Computed properties of Bi3SbTe6 (R-3m)

This crystal was derived from Bi3SbTe6 (Pm; itself made from Bi2Te3 by substitution) by rearranging the Sb and Bi atoms into a pattern of space group R-3m.

PBE+D3(BJ): plane-wave DFT, gave the structure
PET-OMat-S+D3(BJ): machine-learned potential, relaxed for itself

Computing times, on virtual CPUs of a shared Intel Xeon (Granite Rapids) server
Method | k-points | One run
PBE+D3(BJ) | 3×3×3 | 1.9 min on 2 CPUs
r2SCAN+rVV10 | 3×3×3 | 93 s on 2 CPUs
PET-OMat-S+D3(BJ) | n/a | under 1 s on 1 CPU
One run is the wall time to compute the 20-atom cell from scratch, at fixed geometry with those k-points, plus any analysis of its bands, orbitals and charges, which differs between methods.

Spin-orbit coupling is left out of the properties listed below, though the crystal holds Bi and Te.

data_Bi3SbTe6
_symmetry_space_group_name_H-M 'R-3m'
_symmetry_Int_Tables_number 166
_cell_length_a 8.716
_cell_length_b 8.716
_cell_length_c 30.172
_cell_angle_alpha 90
_cell_angle_beta 90
_cell_angle_gamma 120
loop_
_atom_site_label
_atom_site_fract_x
_atom_site_fract_y
_atom_site_fract_z
Sb1 0 0 0.3987
Bi1 0.335 0.1675 0.0669
Te1 0.1712 0.3424 0.1231
Te2 0 0.5 0
Te3 0 0 0.2074
Te4 0 0 0

Bi has 6 Te at 3.07 to 3.24 Å; Sb has 6 Te at 3.00 to 3.20 Å.

At 0 K, PET-OMat-S+D3(BJ) finds no imaginary vibration in a supercell of 80 atoms.

Method | Band gap (eV) | Formation energy (eV/atom) | Volume per atom (Å³) | Bulk modulus (GPa)
PBE+D3(BJ) | 0.16 | −0.205 | 33.09 | n/a
PET-OMat-S+D3(BJ) | n/a | −0.199 | 33.41 | 38

The PBE+D3(BJ) gap is so narrow that the bands may be crossed or inverted. The tight-binding model GFN1-xTB disagrees on the volume per atom, giving 30.16 Å³.